Cubic Ti6Fe7Ga8Al8 from first principles

The starting structure is that of Ti6Co7Ga16 (Fm-3m), with Co replaced by Fe, and the Ga on one of its sites replaced by Al.

Method
VASP relaxed the atoms and the lattice in PBE, with PBE PAW potentials (Al, Ti_pv, Fe_pv, Ga_d), a 520 eV cutoff, Gaussian smearing of 0.1 eV and 4×4×4 k-points along the computed cell's own vectors. The spins are collinear and spin–orbit coupling is left out, so no moment has an orbital part. An atom's moment is the part within a sphere round it, so the atoms' moments needn't add up to the cell's. In a test, such moments on V to Ni lay typically 0.2 to 0.4 μB from measured ordered moments. In a test, a search of spin orders like the one below ended with antiparallel spins for three in four known antiferromagnets, and with parallel ones for seven in eight ferromagnets.

Computing times, on virtual CPUs of a shared Intel Xeon server
Method | k-points | Work | Runs | Total CPU time
PBE (VASP) | 4×4×4 | 1 cell of 29 atoms, relaxed | 7 | 36 h
A total includes any relaxation, mostly from another method's geometry, and further runs for band edges, spin states, other properties or references, whose cells and meshes can differ.

The PBE formation energy is against the pure elements, each relaxed by the same method, and has no fitted corrections. In a test on known compounds, such values lay typically 0.05 eV per atom from measured enthalpies, and over 0.18 in one case of ten. It doesn't show whether the crystal is stable against other compounds.

Results
Net spin moment of the 29-atom cell: PBE gives 3.68 μB
Formation energy: PBE gives −0.288 eV/atom
Volume: PBE gives 14.50 Å³ per atom

In PBE the state given has antiparallel spins that don't cancel, and no gap or one of under 0.1 eV. Its spins started with sizes of 3 μB on Fe. The crystal was first relaxed from a start with parallel spins, and one other pattern of signs was then tried at that geometry. The first state is the one given. The other had antiparallel spins that don't cancel, with a net moment of 0.69 μB for this cell, and lay 8 meV per atom of Fe above it. So small a difference leaves the true order open. The relaxation kept the symmetry of the atoms and their starting spins. Any distortions of under 0.02 Å were then averaged out.

Structure
The crystal is cubic, Fm-3m (No. 225), with a = 11.892 Å. These and the sites are of the conventional cell, and the computed one has 29 atoms.

Element | Site | Position | Spin moment in PBE (μB)
Al | 32f | 0.1526, 0.1526, 0.3474 | −0.01
Ti | 24e | 0, 0, 0.2710 | 0.13
Fe | 4a | 0, 0, 0 | −1.72
Fe | 24d | 0, 1/4, 1/4 | 0.75
Ga | 32f | 0.1258, 0.1258, 0.1258 | 0.00